Relaxed structures: MgHf2Pd9

One point defect at a time was put into MgHf2Pd9: Pd vacancy (site 2 of 4); Pd vacancy (site 4 of 4); Mg-on-Hf antisite. The perfect cell has 24 atoms. Its lattice was held, and the atoms relaxed.

MgHf2Pd9 (P4/mmm), relaxed in r2SCAN:
{"group": "P4/mmm", "cell": {"a": 3.971, "c": 11.892}, "sites": [["Hf", "2g", 0, 0, 0.3278], ["Mg", "1a", 0, 0, 0], ["Pd", "1c", 0.5, 0.5, 0], ["Pd", "2e", 0, 0.5, 0.5], ["Pd", "2h", 0.5, 0.5, 0.3348], ["Pd", "4i", 0, 0.5, 0.168]]}

MgHf2Pd9 (P4/mmm), relaxed in PBEsol:
{"group": "P4/mmm", "cell": {"a": 3.945, "c": 11.812}, "sites": [["Hf", "2g", 0, 0, 0.3281], ["Mg", "1a", 0, 0, 0], ["Pd", "1c", 0.5, 0.5, 0], ["Pd", "2e", 0, 0.5, 0.5], ["Pd", "2h", 0.5, 0.5, 0.3345], ["Pd", "4i", 0, 0.5, 0.1676]]}

A neutral Pd vacancy (site 2 of 4) in MgHf2Pd9 (P4/mmm), 24-atom cell, relaxed in r2SCAN:
{"group": "Fmmm", "cell": {"a": 7.942, "b": 7.942, "c": 23.783}, "sites": [["Hf", "16n", 0.2497, 0, 0.0855], ["Mg", "8d", 0.25, 0, 0.25], ["Pd", "4b", 0, 0, 0.5], ["Pd", "8c", 0, 0.25, 0.25], ["Pd", "8e", 0.25, 0.25, 0], ["Pd", "8i", 0, 0, 0.1649], ["Pd", "8i", 0, 0, 0.3355], ["Pd", "16j", 0.25, 0.25, 0.1648], ["Pd", "16m", 0, 0.2444, 0.0806]]}

A neutral Pd vacancy (site 2 of 4) in MgHf2Pd9 (P4/mmm), 24-atom cell, relaxed in PBEsol:
{"group": "Fmmm", "cell": {"a": 7.891, "b": 7.891, "c": 23.623}, "sites": [["Hf", "16n", 0.2488, 0, 0.0851], ["Mg", "8d", 0.25, 0, 0.25], ["Pd", "4b", 0, 0, 0.5], ["Pd", "8c", 0, 0.25, 0.25], ["Pd", "8e", 0.25, 0.25, 0], ["Pd", "8i", 0, 0, 0.165], ["Pd", "8i", 0, 0, 0.3353], ["Pd", "16j", 0.25, 0.25, 0.165], ["Pd", "16m", 0, 0.2458, 0.081]]}

A neutral Pd vacancy (site 4 of 4) in MgHf2Pd9 (P4/mmm), 24-atom cell, relaxed in r2SCAN:
23
Lattice="-3.971 3.971 0 -3.971 -3.971 0 3.971 0 11.8917" pbc="T T T"
Mg -3.971 -3.903 0.041
Mg -3.971 -0.068 0.041
Pd -5.933 1.985 0.028
Pd -2.009 1.985 0.028
Pd -5.956 0 2.003
Pd -1.985 0 2.003
Pd -3.971 1.985 2.006
Pd -2.026 -1.985 3.947
Hf -3.971 -0.011 3.887
Hf 0 0.011 3.887
Pd -1.945 1.985 3.947
Pd -3.971 -1.985 5.933
Pd -5.956 0 5.922
Pd -1.985 0 5.922
Pd -3.971 1.985 5.905
Pd -1.977 -1.985 7.904
Pd -1.994 1.985 7.904
Hf -3.971 -0.004 8.001
Hf 0 0.004 8.001
Pd 0 -1.985 9.912
Pd -1.985 0 9.905
Pd 1.985 0 9.905
Pd 0 1.985 9.894

A neutral Pd vacancy (site 4 of 4) in MgHf2Pd9 (P4/mmm), 24-atom cell, relaxed in PBEsol:
23
Lattice="-3.9453 3.9453 0 -3.9453 -3.9453 0 3.9453 0 11.8117" pbc="T T T"
Mg -3.945 -3.875 0.045
Mg -3.945 -0.07 0.045
Pd -5.892 1.973 0.026
Pd -1.999 1.973 0.026
Pd -5.918 0 1.985
Pd -1.973 0 1.985
Pd -3.945 1.973 1.99
Pd -2.001 -1.973 3.921
Hf -3.945 -0.018 3.858
Hf 0 0.018 3.858
Pd -1.945 1.973 3.921
Pd -3.945 -1.973 5.888
Pd -5.918 0 5.882
Pd -1.973 0 5.882
Pd -3.945 1.973 5.87
Pd -1.967 -1.973 7.854
Hf -3.945 -0.003 7.941
Hf 0 0.003 7.941
Pd -1.978 1.973 7.854
Pd 0 -1.973 9.845
Pd -1.973 0 9.843
Pd 1.973 0 9.843
Pd 0 1.973 9.832

A neutral Mg-on-Hf antisite in MgHf2Pd9 (P4/mmm), 24-atom cell, relaxed in r2SCAN:
{"group": "I4mm", "cell": {"a": 5.616, "c": 23.783}, "sites": [["Hf", "2a", 0, 0, 0.3351], ["Hf", "2a", 0, 0, 0.6642], ["Hf", "2a", 0, 0, 0.8336], ["Mg", "2a", 0, 0, 0.0002], ["Mg", "2a", 0, 0, 0.1649], ["Mg", "2a", 0, 0, 0.5017], ["Pd", "4b", 0, 0.5, 0.1674], ["Pd", "4b", 0, 0.5, 0.333], ["Pd", "4b", 0, 0.5, 0.4997], ["Pd", "8c", 0.2494, 0.2494, 0.5836], ["Pd", "8c", 0.2495, 0.2495, 0.7503], ["Pd", "8c", 0.2499, 0.2499, 0.4162]]}

A neutral Mg-on-Hf antisite in MgHf2Pd9 (P4/mmm), 24-atom cell, relaxed in PBEsol:
{"group": "I4mm", "cell": {"a": 5.579, "c": 23.623}, "sites": [["Hf", "2a", 0, 0, 0.3349], ["Hf", "2a", 0, 0, 0.6643], ["Hf", "2a", 0, 0, 0.8338], ["Mg", "2a", 0, 0, 0.0002], ["Mg", "2a", 0, 0, 0.165], ["Mg", "2a", 0, 0, 0.5016], ["Pd", "4b", 0, 0.5, 0.1672], ["Pd", "4b", 0, 0.5, 0.3331], ["Pd", "4b", 0, 0.5, 0.4998], ["Pd", "8c", 0.2495, 0.2495, 0.7502], ["Pd", "8c", 0.2496, 0.2496, 0.5834], ["Pd", "8c", 0.2499, 0.2499, 0.4164]]}
